Relaxed structures: ZrSnO4

Biaxial strain was applied to ZrSnO4 in the (001) plane. Positive strain is tensile. The atoms and the rest of the lattice relaxed, so that the only stress is the imposed one.

ZrSnO4 (I-4m2), relaxed in TM (VASP):
{"group": "I-4m2", "cell": {"a": 3.985, "c": 10.777}, "sites": [["O", "4e", 0, 0, 0.2019], ["O", "4f", 0, 0.5, 0.0535], ["Sn", "2c", 0, 0.5, 0.25], ["Zr", "2a", 0, 0, 0]]}

ZrSnO4 (I-4m2), +0.8% biaxial strain in the (001) plane, relaxed in r2SCAN (VASP):
{"group": "I-4m2", "cell": {"a": 4.005, "c": 10.633}, "sites": [["O", "4e", 0, 0, 0.2036], ["O", "4f", 0, 0.5, 0.0529], ["Sn", "2c", 0, 0.5, 0.25], ["Zr", "2a", 0, 0, 0]]}

ZrSnO4 (I-4m2), +0.8% biaxial strain in the (001) plane, relaxed in PBEsol (VASP):
{"group": "I-4m2", "cell": {"a": 3.994, "c": 10.685}, "sites": [["O", "4e", 0, 0, 0.2017], ["O", "4f", 0, 0.5, 0.053], ["Sn", "2c", 0, 0.5, 0.25], ["Zr", "2a", 0, 0, 0]]}

ZrSnO4 (I-4m2), +0.8% biaxial strain in the (001) plane, relaxed in TM (VASP):
{"group": "I-4m2", "cell": {"a": 4.017, "c": 10.674}, "sites": [["O", "4e", 0, 0, 0.2031], ["O", "4f", 0, 0.5, 0.0524], ["Sn", "2c", 0, 0.5, 0.25], ["Zr", "2a", 0, 0, 0]]}

ZrSnO4 (I-4m2), +1.6% biaxial strain in the (001) plane, relaxed in r2SCAN (VASP):
{"group": "I-4m2", "cell": {"a": 4.037, "c": 10.537}, "sites": [["O", "4e", 0, 0, 0.2046], ["O", "4f", 0, 0.5, 0.0519], ["Sn", "2c", 0, 0.5, 0.25], ["Zr", "2a", 0, 0, 0]]}

ZrSnO4 (I-4m2), +1.6% biaxial strain in the (001) plane, relaxed in PBEsol (VASP):
{"group": "I-4m2", "cell": {"a": 4.026, "c": 10.587}, "sites": [["O", "4e", 0, 0, 0.2027], ["O", "4f", 0, 0.5, 0.052], ["Sn", "2c", 0, 0.5, 0.25], ["Zr", "2a", 0, 0, 0]]}

ZrSnO4 (I-4m2), +1.6% biaxial strain in the (001) plane, relaxed in TM (VASP):
{"group": "I-4m2", "cell": {"a": 4.049, "c": 10.57}, "sites": [["O", "4e", 0, 0, 0.2042], ["O", "4f", 0, 0.5, 0.0512], ["Sn", "2c", 0, 0.5, 0.25], ["Zr", "2a", 0, 0, 0]]}

ZrSnO4 (I-4m2), +2.4% biaxial strain in the (001) plane, relaxed in r2SCAN (VASP):
{"group": "I-4m2", "cell": {"a": 4.069, "c": 10.446}, "sites": [["O", "4e", 0, 0, 0.2055], ["O", "4f", 0, 0.5, 0.0508], ["Sn", "2c", 0, 0.5, 0.25], ["Zr", "2a", 0, 0, 0]]}

ZrSnO4 (I-4m2), +2.4% biaxial strain in the (001) plane, relaxed in PBEsol (VASP):
{"group": "I-4m2", "cell": {"a": 4.057, "c": 10.495}, "sites": [["O", "4e", 0, 0, 0.2037], ["O", "4f", 0, 0.5, 0.051], ["Sn", "2c", 0, 0.5, 0.25], ["Zr", "2a", 0, 0, 0]]}

ZrSnO4 (I-4m2), +2.4% biaxial strain in the (001) plane, relaxed in TM (VASP):
{"group": "I-4m2", "cell": {"a": 4.081, "c": 10.468}, "sites": [["O", "4e", 0, 0, 0.2053], ["O", "4f", 0, 0.5, 0.05], ["Sn", "2c", 0, 0.5, 0.25], ["Zr", "2a", 0, 0, 0]]}

ZrSnO4 (I-4m2), +2.4% biaxial strain in the (001) plane, other dimensions held, relaxed in r2SCAN (VASP):
{"group": "I-4m2", "cell": {"a": 4.069, "c": 10.733}, "sites": [["O", "4e", 0, 0, 0.2023], ["O", "4f", 0, 0.5, 0.0535], ["Sn", "2c", 0, 0.5, 0.25], ["Zr", "2a", 0, 0, 0]]}

ZrSnO4 (I-4m2), +2.4% biaxial strain in the (001) plane, other dimensions held, relaxed in PBEsol (VASP):
{"group": "I-4m2", "cell": {"a": 4.057, "c": 10.786}, "sites": [["O", "4e", 0, 0, 0.2003], ["O", "4f", 0, 0.5, 0.0535], ["Sn", "2c", 0, 0.5, 0.25], ["Zr", "2a", 0, 0, 0]]}

ZrSnO4 (I-4m2), +2.4% biaxial strain in the (001) plane, other dimensions held, relaxed in TM (VASP):
{"group": "I-4m2", "cell": {"a": 4.081, "c": 10.777}, "sites": [["O", "4e", 0, 0, 0.2017], ["O", "4f", 0, 0.5, 0.0529], ["Sn", "2c", 0, 0.5, 0.25], ["Zr", "2a", 0, 0, 0]]}
